Trigonal Pt2Ag3 from first principles

The starting structure is a calculated one from the Alexandria database (agm003194506).

Our DFT code relaxed the cell in r2SCAN, with our DFT code's soft PAW datasets, plane waves to 500 eV, Gaussian smearing of 0.1 eV. A copy was also relaxed with PBEsol (our DFT code) and the machine-learned potential PET-MAD-S 1.6.

Computing times, on virtual CPUs of a shared AMD EPYC server
Method | k-points | One run
r2SCAN (our DFT code) | 15×15×15 | 2.5 min on 1 CPU
r2SCAN (VASP) | 15×15×15 | not given
PBEsol (our DFT code) | 15×15×15 | 82 s on 1 CPU
MS-PBEl (VASP) | 15×15×15 | not given
r2SCAN+SOC (our DFT code) | 15×15×15 | 97 s on 4 CPUs
HSE06 (our DFT code) | 14×14×14 | 2 min on 16 CPUs
HSE12s (our DFT code) | 14×14×14 | 55 s on 16 CPUs
PET-MAD-S 1.6 | n/a | under 1 s on 1 CPU
One run is the wall time to compute the 5-atom cell from scratch, at fixed geometry with those k-points, plus any analysis of its bands, orbitals and charges, which differs between methods.

The density of states is a broadened average over interpolated bands, and can be 20% or more from the value at the Fermi level itself.

data_Pt2Ag3
_symmetry_space_group_name_H-M 'R-3m'
_symmetry_Int_Tables_number 166
_cell_length_a 2.803
_cell_length_b 2.803
_cell_length_c 35.693
_cell_angle_alpha 90
_cell_angle_beta 90
_cell_angle_gamma 120
loop_
_atom_site_label
_atom_site_fract_x
_atom_site_fract_y
_atom_site_fract_z
Ag1 0 0 0
Ag2 0 0 0.2003
Pt1 0 0 0.3997

At 0 K, PBEsol finds no imaginary vibration at the zone centre.

Property | r2SCAN | PBEsol | PET-MAD-S 1.6
Formation energy (eV/atom) | −0.068 | −0.041 | −0.043
Volume per atom (Å³) | 16.19 | 15.76 | 16.35
Bulk modulus (GPa) | n/a | 182 | 142
Density of states at E_F (states/eV per atom) | 0.36 | 0.37 | n/a
Shear modulus (GPa) | n/a | 58 | 46
Debye temperature from elasticity (K) | n/a | 263 | 235
Highest phonon at Γ (cm⁻¹) | n/a | 184 | 164

It has no band gap in r2SCAN, and the states at the Fermi level are mainly Pt d. It has none in HSE06 or HSE12s either.